Relaxed structures: HfZrS4

Sheets with different numbers of (100) layers were taken from layered HfZrS4, stacked as in the bulk. Indices refer to the conventional cell of the ordered crystal (C2/m). On the hexagonal axes of the simpler crystal in which Zr and Hf aren't told apart, (100) is of the type {0001}. Each sheet stands free in vacuum, and its atoms and in-plane lattice relaxed.

HfZrS4 (C2/m), relaxed in PBE+D3(BJ) (VASP):
{"group": "C2/m", "cell": {"a": 13.067, "b": 3.617, "c": 12.524, "beta": 118.62}, "sites": [["Hf", "4i", 0.2499, 0, 0.1243], ["S", "4i", 0.1223, 0, 0.3946], ["S", "4i", 0.1227, 0.5, 0.6467], ["S", "4i", 0.1232, 0.5, 0.1429], ["S", "4i", 0.1236, 0, 0.895], ["Zr", "4i", 0.2499, 0.5, 0.3743]]}

A sheet of HfZrS4 (C2/m), 1 layer, relaxed in PBE+D3(BJ) (VASP):
12
Lattice="3.6316 0 0 0 12.563 0 0 0 15.9299" pbc="T T F"
S 1.816 1.02 6.504
S 0 4.195 6.499
S 1.816 7.354 6.514
S 0 10.463 6.518
Zr 1.816 3.133 7.956
Zr 0 6.291 7.974
Hf 1.816 9.432 7.972
Hf 0 12.555 7.958
S 0 2.069 9.416
S 1.816 5.229 9.431
S 0 8.403 9.426
S 1.816 11.524 9.412

A sheet of HfZrS4 (C2/m), 2 layers, relaxed in PBE+D3(BJ) (VASP):
24
Lattice="3.6255 0 0 0 12.5417 0 0 0 21.6649" pbc="T T F"
S 1.813 1.02 6.491
S 0 4.185 6.485
S 1.813 7.34 6.493
S 0 10.448 6.498
Zr 1.813 3.129 7.948
Hf 0 12.534 7.944
Zr 0 6.28 7.957
Hf 1.813 9.415 7.952
S 0 2.065 9.406
S 1.813 5.223 9.416
S 0 8.389 9.406
S 1.813 11.501 9.396
S 1.813 1.051 12.248
S 0 4.209 12.259
S 1.813 7.315 12.269
S 0 10.426 12.259
Zr 1.813 3.145 13.717
Hf 0 6.282 13.72
Hf 1.813 9.401 13.713
Zr 0 12.536 13.708
S 0 2.089 15.18
S 1.813 5.254 15.174
S 0 8.368 15.167
S 1.813 11.475 15.172
